Relaxed structures: AuAsO2

Biaxial strain was applied to AuAsO2 in the (001) plane. Positive strain is tensile. Indices refer to the conventional cell of the ordered crystal (P21/m). The atoms and the rest of the lattice relaxed, so that the only stress is the imposed one.

AuAsO2 (P21/m), -1.6% biaxial strain in the (001) plane, relaxed in PBEsol:
{"group": "P2_1/m", "cell": {"a": 6.02, "b": 3.012, "c": 6.701, "beta": 109.84}, "sites": [["As", "2e", 0.2391, 0.25, 0.1672], ["Au", "2e", 0.2006, 0.75, 0.6324], ["O", "2e", 0.0798, 0.75, 0.8827], ["O", "2e", 0.2913, 0.75, 0.3613]]}

AuAsO2 (P21/m), -1.6% biaxial strain in the (001) plane, relaxed in r2SCAN:
{"group": "P2_1/m", "cell": {"a": 6.029, "b": 2.972, "c": 7.113, "beta": 102.59}, "sites": [["As", "2e", 0.2327, 0.25, 0.1707], ["Au", "2e", 0.1942, 0.75, 0.6101], ["O", "2e", 0.0581, 0.75, 0.8504], ["O", "2e", 0.2998, 0.75, 0.3464]]}

AuAsO2 (P21/m), -0.8% biaxial strain in the (001) plane, relaxed in PBEsol:
{"group": "P2_1/m", "cell": {"a": 6.069, "b": 3.036, "c": 6.673, "beta": 110.74}, "sites": [["As", "2e", 0.2383, 0.25, 0.1696], ["Au", "2e", 0.2002, 0.75, 0.6347], ["O", "2e", 0.0802, 0.75, 0.8847], ["O", "2e", 0.2899, 0.75, 0.3638]]}

AuAsO2 (P21/m), -0.8% biaxial strain in the (001) plane, relaxed in r2SCAN:
{"group": "P2_1/m", "cell": {"a": 6.073, "b": 2.996, "c": 7.059, "beta": 103.65}, "sites": [["As", "2e", 0.2316, 0.25, 0.1717], ["Au", "2e", 0.1936, 0.75, 0.6124], ["O", "2e", 0.0588, 0.75, 0.8528], ["O", "2e", 0.2979, 0.75, 0.3486]]}

AuAsO2 (P21/m), +0.8% biaxial strain in the (001) plane, relaxed in PBEsol:
{"group": "P2_1/m", "cell": {"a": 6.167, "b": 3.085, "c": 6.628, "beta": 112.43}, "sites": [["As", "2e", 0.2365, 0.25, 0.1748], ["Au", "2e", 0.199, 0.75, 0.6388], ["O", "2e", 0.0809, 0.75, 0.888], ["O", "2e", 0.288, 0.75, 0.3695]]}

AuAsO2 (P21/m), +0.8% biaxial strain in the (001) plane, relaxed in r2SCAN:
{"group": "P2_1/m", "cell": {"a": 6.162, "b": 3.044, "c": 6.951, "beta": 105.87}, "sites": [["As", "2e", 0.2296, 0.25, 0.1739], ["Au", "2e", 0.1929, 0.75, 0.6177], ["O", "2e", 0.0607, 0.75, 0.8582], ["O", "2e", 0.2942, 0.75, 0.3534]]}

AuAsO2 (P21/m), +1.6% biaxial strain in the (001) plane, relaxed in PBEsol:
{"group": "P2_1/m", "cell": {"a": 6.216, "b": 3.11, "c": 6.604, "beta": 113.34}, "sites": [["As", "2e", 0.2359, 0.25, 0.1778], ["Au", "2e", 0.1986, 0.75, 0.6417], ["O", "2e", 0.0814, 0.75, 0.8901], ["O", "2e", 0.2869, 0.75, 0.3729]]}

AuAsO2 (P21/m), +1.6% biaxial strain in the (001) plane, relaxed in r2SCAN:
{"group": "P2_1/m", "cell": {"a": 6.207, "b": 3.069, "c": 6.902, "beta": 106.98}, "sites": [["As", "2e", 0.2287, 0.25, 0.1753], ["Au", "2e", 0.1925, 0.75, 0.6205], ["O", "2e", 0.0617, 0.75, 0.8611], ["O", "2e", 0.2923, 0.75, 0.3559]]}

AuAsO2 (P21/m), +1.6% biaxial strain in the (001) plane, other dimensions held, relaxed in PBEsol:
{"group": "P2_1/m", "cell": {"a": 6.216, "b": 3.11, "c": 6.663, "beta": 111.9}, "sites": [["As", "2e", 0.2323, 0.25, 0.1754], ["Au", "2e", 0.1961, 0.75, 0.6366], ["O", "2e", 0.0801, 0.75, 0.8862], ["O", "2e", 0.2849, 0.75, 0.368]]}

AuAsO2 (P21/m), +1.6% biaxial strain in the (001) plane, other dimensions held, relaxed in r2SCAN:
{"group": "P2_1/m", "cell": {"a": 6.215, "b": 3.069, "c": 7.018, "beta": 105.08}, "sites": [["As", "2e", 0.2265, 0.25, 0.1757], ["Au", "2e", 0.1903, 0.75, 0.6144], ["O", "2e", 0.0591, 0.75, 0.8542], ["O", "2e", 0.2917, 0.75, 0.3519]]}
